MnGa2GeO6 (P-6m2)

The starting structure is that of InFeO3 (P6_3/mmc), with In replaced by Ga and Fe replaced by equal parts of Mn and Ge in one ordered arrangement.

PBEsol: plane-wave DFT (VASP), gave the structure
PET-OMat-S: machine-learned potential, relaxed for itself

Computing times, on virtual CPUs of a shared server
Method | k-points | One run
PBEsol (VASP) | 12×12×3 | 4.8 min on 2 CPUs
revTPSS (VASP) | 12×12×3 | 25 min on 4 CPUs
PET-OMat-S | n/a | under 1 s on 1 CPU
One run is the wall time to compute the 10-atom cell from scratch, at fixed geometry with those k-points, plus any analysis of its bands, orbitals and charges, which differs between methods.

A machine-learned potential finds that this structure, once disturbed, distorts and gains at least 58 meV per atom. The density of states is a broadened average over interpolated bands, and can be 20% or more from the value at the Fermi level itself. PBEsol often misses the gap of magnetic compounds like this one. The formation energy's elemental references include antiferromagnetic fcc Mn. The spins were started parallel, and another order may lie lower.

The crystal is hexagonal (P-6m2). Its primitive cell in fractional coordinates:
a, b, c = 3.209, 3.209, 12.114 Å; α, β, γ = 90°, 90°, 120°
O 0.6667 0.3333 0.5
O 0.6667 0.3333 0
O 0.3333 0.6667 0.1856
O 0 0 0.6569
O 0.3333 0.6667 0.8144
O 0 0 0.3431
Mn 0.3333 0.6667 0
Ga 0.6667 0.3333 0.2507
Ga 0.6667 0.3333 0.7493
Ge 0 0 0.5

Method | Formation energy (eV/atom) | Spin moment per atom (μB) | Volume per atom (Å³) | Density of states at E_F (states/eV per atom)
PBEsol | −1.583 | 0.44 | 10.80 | 0.15
PET-OMat-S | n/a | n/a | 11.47 | n/a

It has no band gap in PBEsol, and the states at the Fermi level are mainly Mn d and O p.

At 0 K, PET-OMat-S finds it unstable against strain.